Relaxed structures: RhB

One point defect at a time was put into RhB: B vacancy; Rh-on-B antisite; Rh vacancy. The perfect cell has 32 atoms. Its lattice was held, and the atoms relaxed.

A neutral B vacancy in RhB (P63/mmc), 32-atom cell, relaxed in r2SCAN (VASP):
{"group": "P-3m1", "cell": {"a": 6.729, "c": 8.26}, "sites": [["B", "1b", 0, 0, 0.5], ["B", "2c", 0, 0, 0.2317], ["B", "3e", 0, 0.5, 0], ["B", "3f", 0, 0.5, 0.5], ["B", "6i", 0.0023, 0.5012, 0.2467], ["Rh", "2d", "1/3", "2/3", 0.3778], ["Rh", "2d", "1/3", "2/3", 0.8771], ["Rh", "6i", 0.1659, 0.3319, 0.6248], ["Rh", "6i", 0.1674, 0.3348, 0.1298]]}

A neutral Rh-on-B antisite in RhB (P63/mmc), 32-atom cell, relaxed in r2SCAN (VASP):
{"group": "P-3m1", "cell": {"a": 6.729, "c": 8.26}, "sites": [["B", "1b", 0, 0, 0.5], ["B", "2c", 0, 0, 0.2503], ["B", "3e", 0, 0.5, 0], ["B", "3f", 0, 0.5, 0.5], ["B", "6i", 0.0032, 0.5016, 0.7423], ["Rh", "1a", 0, 0, 0], ["Rh", "2d", "1/3", "2/3", 0.3959], ["Rh", "2d", "1/3", "2/3", 0.8737], ["Rh", "6i", 0.164, 0.3281, 0.6264], ["Rh", "6i", 0.185, 0.3701, 0.1392]]}

A neutral Rh-on-B antisite in RhB (P63/mmc), 32-atom cell, relaxed in PBEsol (GPAW):
{"group": "P-3m1", "cell": {"a": 6.731, "c": 8.188}, "sites": [["B", "1b", 0, 0, 0.5], ["B", "2c", 0, 0, 0.2514], ["B", "3e", 0, 0.5, 0], ["B", "3f", 0, 0.5, 0.5], ["B", "6i", 0.0034, 0.5017, 0.7422], ["Rh", "1a", 0, 0, 0], ["Rh", "2d", "1/3", "2/3", 0.3957], ["Rh", "2d", "1/3", "2/3", 0.8731], ["Rh", "6i", 0.1642, 0.3284, 0.6262], ["Rh", "6i", 0.185, 0.37, 0.1388]]}

A neutral Rh vacancy in RhB (P63/mmc), 32-atom cell, relaxed in r2SCAN (VASP):
{"group": "P-6m2", "cell": {"a": 6.729, "c": 8.26}, "sites": [["B", "2i", "2/3", "1/3", 0.126], ["B", "2i", "2/3", "1/3", 0.37], ["B", "6n", 0.1663, 0.3326, 0.3753], ["B", "6n", 0.1695, 0.3391, 0.1249], ["Rh", "1b", 0, 0, 0.5], ["Rh", "2h", "1/3", "2/3", 0.2487], ["Rh", "3j", 0.0018, 0.5009, 0], ["Rh", "3k", 0.5013, 0.0026, 0.5], ["Rh", "6n", 0.324, 0.162, 0.2445]]}
